Crystal record: ScHf4N5 (I4/m)

The starting structure is that of HfN (Fm-3m), with 1/5 of the Hf replaced by Sc in one ordered arrangement.

How was it computed?
Quantum ESPRESSO relaxed the cell in PBE, with GBRV 1.5 ultrasoft PBE pseudopotentials, cutoffs of 45 Ry for the orbitals and 360 Ry for the density, and Gaussian smearing of 0.1 eV. A copy was also relaxed with the machine-learned potential MACE-MPA-0.

Computing times, on virtual CPUs of a shared server
Method | k-points | One run
PBE (Quantum ESPRESSO) | 8×8×8 | 2.3 min on 8 CPUs
MACE-MPA-0 | n/a | under 1 s on 1 CPU
One run is the wall time to compute the 10-atom cell from scratch, at fixed geometry with those k-points, plus any analysis of its bands, orbitals and charges, which differs between methods.

The density of states is a broadened average over interpolated bands, and can be 20% or more from the value at the Fermi level itself.

Where are the atoms?
The crystal is tetragonal (I4/m). Its primitive cell in POSCAR format:
ScHf4N5
1.0
-3.5858 3.5858 2.263
3.5858 -3.5858 2.263
3.5858 3.5858 -2.263
N Sc Hf
5 1 4
Direct
0.6993 0.0989 0.7982
0.5 0.5 0
0.3007 0.9011 0.2018
0.0989 0.3007 0.3996
0.9011 0.6993 0.6004
0 0 0
0.7988 0.3981 0.1969
0.6019 0.7988 0.4008
0.3981 0.2012 0.5992
0.2012 0.6019 0.8031

What does the calculation predict?
Method | Formation energy (eV/atom) | Volume per atom (Å³) | Bulk modulus (GPa) | Density of states at E_F (states/eV per atom)
PBE | −1.811 | 11.64 | n/a | 0.27
MACE-MPA-0 | −1.886 | 11.57 | 271 | n/a

It has no band gap in PBE, and the states at the Fermi level are mainly Hf d.

What is known of its stability?
At 0 K, MACE-MPA-0 finds no imaginary vibration in a supercell of 80 atoms.